Relaxed structures: LaCeH6

In LaCeH6, every Ce atom was replaced by Sc, Gd or Lu. Each began in the structure of LaCeH6, and the atoms and the lattice relaxed within its symmetry.

LaScH6 (R-3m), unstable to distortion according to a learned potential, relaxed in PBE (VASP):
{"group": "R-3m", "cell": {"a": 3.67, "c": 18.207}, "sites": [["H", "6c", 0, 0, 0.1093], ["H", "6c", 0, 0, 0.2412], ["H", "6c", 0, 0, 0.3665], ["La", "3b", 0, 0, 0.5], ["Sc", "3a", 0, 0, 0]]}

LaLuH6 (R-3m), held on the lattice of LaCeH6, relaxed in PBE (VASP):
{"group": "R-3m", "cell": {"a": 3.887, "c": 19.09}, "sites": [["H", "6c", 0, 0, 0.1128], ["H", "6c", 0, 0, 0.2401], ["H", "6c", 0, 0, 0.3675], ["La", "3b", 0, 0, 0.5], ["Lu", "3a", 0, 0, 0]]}
